B5NP4 (Cm)

The starting structure is that of BP (F-43m), with 1/5 of the P replaced by N in one ordered arrangement.

How was it computed?
We optimised the atoms and lattice with plane-wave PBEsol in VASP, keeping the symmetry. We then ran the hybrid HSE06@PBE (GPAW) on the result. For comparison we relaxed it with the machine-learned potential PET-OMat-S.

Computing times, on virtual CPUs of a shared server
Method | k-points | One run
PBEsol (VASP) | 8×8×8 | not given
HSE06@PBE (GPAW) | 5×5×5 | 14 min on 4 CPUs
PET-OMat-S | n/a | under 1 s on 1 CPU
One run is the wall time to compute the 10-atom cell from scratch, at fixed geometry with those k-points, plus any analysis of its bands, orbitals and charges, which differs between methods.

The formation energy's elemental references include orthorhombic P. In PBEsol, the conduction edge lies off the points of symmetry and was only roughly located, which at times puts the electron mass 10% or more off.

What does the calculation predict?
Band gap (eV): PBEsol gives 0.67, HSE06@PBE gives 1.58
Formation energy (eV/atom): PBEsol gives −0.390, PET-OMat-S gives −0.359
Volume per atom (Å³): PBEsol gives 10.33, PET-OMat-S gives 10.50
Bulk modulus (GPa): PET-OMat-S gives 172
Harmonic-mean electron mass (m_e): PBEsol gives 0.368
Harmonic-mean hole mass (m_e): PBEsol gives 0.29

In PBEsol the gap is indirect; the valence edge is mainly B p and P p. The tight-binding model GFN1-xTB disagrees on the harmonic-mean electron mass, giving 0.931 m_e.

What is known of its stability?
At 0 K, PET-OMat-S finds no imaginary vibration in a supercell of 40 atoms.

Where are the atoms?
data_B5NP4
_symmetry_space_group_name_H-M 'Cm'
_symmetry_Int_Tables_number 8
_cell_length_a 10.199
_cell_length_b 3.086
_cell_length_c 7.544
_cell_angle_alpha 90
_cell_angle_beta 119.55
_cell_angle_gamma 90
loop_
_atom_site_label
_atom_site_fract_x
_atom_site_fract_y
_atom_site_fract_z
B1 0.0052 0 0.9957
B2 0.3954 0 0.5622
B3 0.8198 0 0.2348
B4 0.2057 0 0.8074
B5 0.5713 0 0.3949
N1 0.4017 0 0.3551
P1 0.1924 0 0.5423
P2 0.6047 0 0.1585
P3 0.9963 0 0.7332
P4 0.8074 0 0.9658